Crystal record: Ag2Pb2BrCl5 (Cm)

Ag2Pb2BrCl5 was derived from AgPbBr3 (Pm) by replacing 83.3% of the Br by Cl in an ordered pattern.

How was it computed?
The geometry is from PBEsol (our DFT code, 420 eV cutoff) under symmetry constraints. Values from the hybrid HSE06 (our DFT code) and the machine-learned potential PET-MAD-S 1.6 follow a separate relaxation.

Computing times, on virtual CPUs of a shared AMD EPYC server
Method | k-points | One run
PBEsol (our DFT code) | 4×4×4 | 54 s on 1 CPU
r2SCAN (our DFT code) | 4×4×4 | 47 s on 1 CPU
HLE17 (VASP) | 4×4×4 | not given
HSE06 (our DFT code) | 2×2×2 | 60 s on 1 CPU
HSEsol (our DFT code) | 2×2×2 | 74 s on 1 CPU
PET-MAD-S 1.6 | n/a | under 1 s on 1 CPU
One run is the wall time to compute the 10-atom cell from scratch, at fixed geometry with those k-points, plus any analysis of its bands, orbitals and charges, which differs between methods. Semilocal runs correct the energies, forces and stresses of HSE06 (our DFT code) and HSEsol (our DFT code) for a coarse k-mesh, and a single run's time leaves them out.

Spin-orbit coupling is left out of the properties listed below, though the crystal holds Pb. The formation energy's elemental references include the Br2 molecule. The HSE06 k-mesh is coarse, which can put its gap about 0.05 eV off.

What does the calculation predict?
Band gap (eV): PBEsol gives 2.32, HSE06 gives 3.75
Formation energy (eV/atom): PBEsol gives −0.838, HSE06 gives −0.946, PET-MAD-S 1.6 gives −1.029
Volume per atom (Å³): PBEsol gives 32.09, HSE06 gives 34.09, PET-MAD-S 1.6 gives 33.17
Mean static permittivity: PBEsol gives 13.9
Bulk modulus (GPa): PET-MAD-S 1.6 gives 20
Harmonic-mean electron mass (m_e): PBEsol gives 0.662, HSE06 gives 0.699

In PBEsol the gap is indirect; the valence edge is mainly Ag d, Cl p and Br p; the conduction edge is mainly Pb p.

What is known of its stability?
At 0 K, PBEsol finds almost no stiffness against one strain, though the hybrid HSEsol in our DFT code finds no imaginary vibration at the zone centre.

Where are the atoms?
The crystal is monoclinic, Cm (No. 8), with a = 11.215 Å, b = 8.638 Å, c = 7.165 Å, β = 112.4°. Its sites are Cl 2a (0.0977, 0, 0.382), 2a (0.5725, 0, 0.383), 2a (0.2320, 0, 0.952), 4b (0.4387, 0.252, 0.777); Br 2a (0.7374, 0, 0.984); Ag 2a (0.9975, 0, 0.005), 2a (0.4888, 0, 0.004); Pb 4b (0.1602, 0.250, 0.666).